Crystal record: TiPtSi4 (Amm2)

This crystal was built from TiNiSi4 (Amm2; itself made from TiSi2 by substitution) by replacing Ni by Pt.

How was it computed?
VASP relaxed the cell in PBEsol, with PBE PAW potentials (Si, Ti_sv, Pt), a 450 eV cutoff, Gaussian smearing of 0.1 eV.

Computing times, on virtual CPUs of a shared server
Method | k-points | One run
PBEsol (VASP) | 11×11×11 | 2.9 min on 2 CPUs
r2SCAN (VASP) | 11×11×11 | 12 min on 4 CPUs
One run is the wall time to compute the 6-atom cell from scratch, at fixed geometry with those k-points, plus any analysis of its bands, orbitals and charges, which differs between methods.

The cell's proportions changed by 25% as it relaxed. A machine-learned potential finds that this structure, once disturbed, distorts and gains at least 134 meV per atom. The density of states is a broadened average over interpolated bands, and can be 20% or more from the value at the Fermi level itself.

Where are the atoms?
The crystal is orthorhombic (Amm2). Its primitive cell in POSCAR format:
TiPtSi4
1.0
0 -3.4088 0
4.2242 0 0
0 1.7044 5.8405
Si Ti Pt
4 1 1
Direct
0.4276 0.5 0.8552
0.569 0 0.1381
0.7676 0.5 0.5351
0.2347 0 0.4694
0.0971 0.5 0.1942
0.904 0 0.8081

What does the calculation predict?
Formation energy (eV/atom): PBEsol gives −0.327
Volume per atom (Å³): PBEsol gives 14.02
Density of states at E_F (states/eV per atom): PBEsol gives 0.52

It has no band gap in PBEsol, and the states at the Fermi level are mainly Ti d and Si p. The machine-learned potential SevenNet-l3i5 has no result, as it relaxes the crystal to another structure.